Relaxed structures: CuZnO2

In CuZnO2 at 12 GPa, every Cu atom was replaced by Ca, Cd or Sn. Each began in the structure of CuZnO2, and the atoms and the lattice relaxed at 12 GPa within its symmetry.

CaZnO2 (R-3m), at 12 GPa, relaxed in PBEsol:
{"group": "R-3m", "cell": {"a": 3.153, "c": 14.819}, "sites": [["Ca", "3a", 0, 0, 0], ["O", "6c", 0, 0, 0.2426], ["Zn", "3b", 0, 0, 0.5]]}

CdZnO2 (R-3m), at 12 GPa, relaxed in PBEsol:
{"group": "R-3m", "cell": {"a": 3.082, "c": 15.388}, "sites": [["Cd", "3a", 0, 0, 0], ["O", "6c", 0, 0, 0.2402], ["Zn", "3b", 0, 0, 0.5]]}

SnZnO2 (R-3m), at 12 GPa, relaxed in PBEsol:
{"group": "R-3m", "cell": {"a": 3.106, "c": 16.662}, "sites": [["O", "6c", 0, 0, 0.2328], ["Sn", "3a", 0, 0, 0], ["Zn", "3b", 0, 0, 0.5]]}
